Relaxed structures: Cu2Sb

One point defect at a time was put into Cu2Sb: Cu vacancy (9-fold site); Cu-on-Sb antisite; N interstitial. The perfect cell has 24 atoms. Its lattice was held, and the atoms relaxed.

Cu2Sb (P4/nmm), relaxed in PBE (VASP):
{"group": "P4/nmm", "origin": 2, "cell": {"a": 4.034, "c": 6.149}, "sites": [["Cu", "2a", 0.25, 0.75, 0], ["Cu", "2c", 0.25, 0.25, 0.2651], ["Sb", "2c", 0.25, 0.25, 0.6988]]}

A neutral Cu vacancy (9-fold site) in Cu2Sb (P4/nmm), 24-atom cell, relaxed in PBE (VASP):
{"group": "I4mm", "cell": {"a": 8.067, "c": 12.298}, "sites": [["Cu", "2a", 0, 0, 0.6357], ["Cu", "4b", 0, 0.5, 0.1314], ["Cu", "8c", 0.2497, 0.2497, 0.3671], ["Cu", "8d", 0, 0.2448, 0.4998], ["Cu", "8d", 0, 0.2472, 0.0021], ["Sb", "2a", 0, 0, 0.343], ["Sb", "2a", 0, 0, 0.8522], ["Sb", "4b", 0, 0.5, 0.3505], ["Sb", "8c", 0.2486, 0.2486, 0.1493]]}

A neutral Cu-on-Sb antisite in Cu2Sb (P4/nmm), 24-atom cell, relaxed in PBE (VASP):
{"group": "I4mm", "cell": {"a": 8.067, "c": 12.298}, "sites": [["Cu", "2a", 0, 0, 0.133], ["Cu", "2a", 0, 0, 0.3662], ["Cu", "2a", 0, 0, 0.6328], ["Cu", "4b", 0, 0.5, 0.1311], ["Cu", "8c", 0.2382, 0.2382, 0.3666], ["Cu", "8d", 0, 0.247, 0.5025], ["Cu", "8d", 0, 0.2514, 0.9952], ["Sb", "2a", 0, 0, 0.8487], ["Sb", "4b", 0, 0.5, 0.3482], ["Sb", "8c", 0.2438, 0.2438, 0.1509]]}

A neutral N interstitial in Cu2Sb (P4/nmm), 24-atom cell, relaxed in PBE (VASP):
25
Lattice="0 8.0672 0 -8.0672 0 0 4.0336 4.0336 6.1491" pbc="T T T"
Cu -8.051 0.039 0.017
Cu -3.888 0.039 0.017
Cu -8.051 3.995 0.017
Cu -3.888 3.995 0.017
Cu -5.97 6.05 0.03
Cu -1.936 6.05 0.03
N -5.97 2.017 1.642
Cu -5.97 4.042 1.572
Cu -5.97 8.058 1.572
Cu -1.936 4.062 1.656
Cu -1.936 8.039 1.656
Sb -3.968 6.05 1.838
Sb 0.096 6.05 1.838
Sb -3.772 2.017 2.026
Sb -0.1 2.017 2.026
Sb -1.936 3.99 4.298
Sb 2.097 4.027 4.295
Sb -1.936 8.111 4.298
Sb 2.097 8.074 4.295
Cu -4.03 6.05 4.477
Cu 0.158 6.05 4.477
Cu -3.961 10.084 4.62
Cu 0.088 10.084 4.62
Cu -1.936 6.05 5.865
Cu 2.097 6.05 6.145
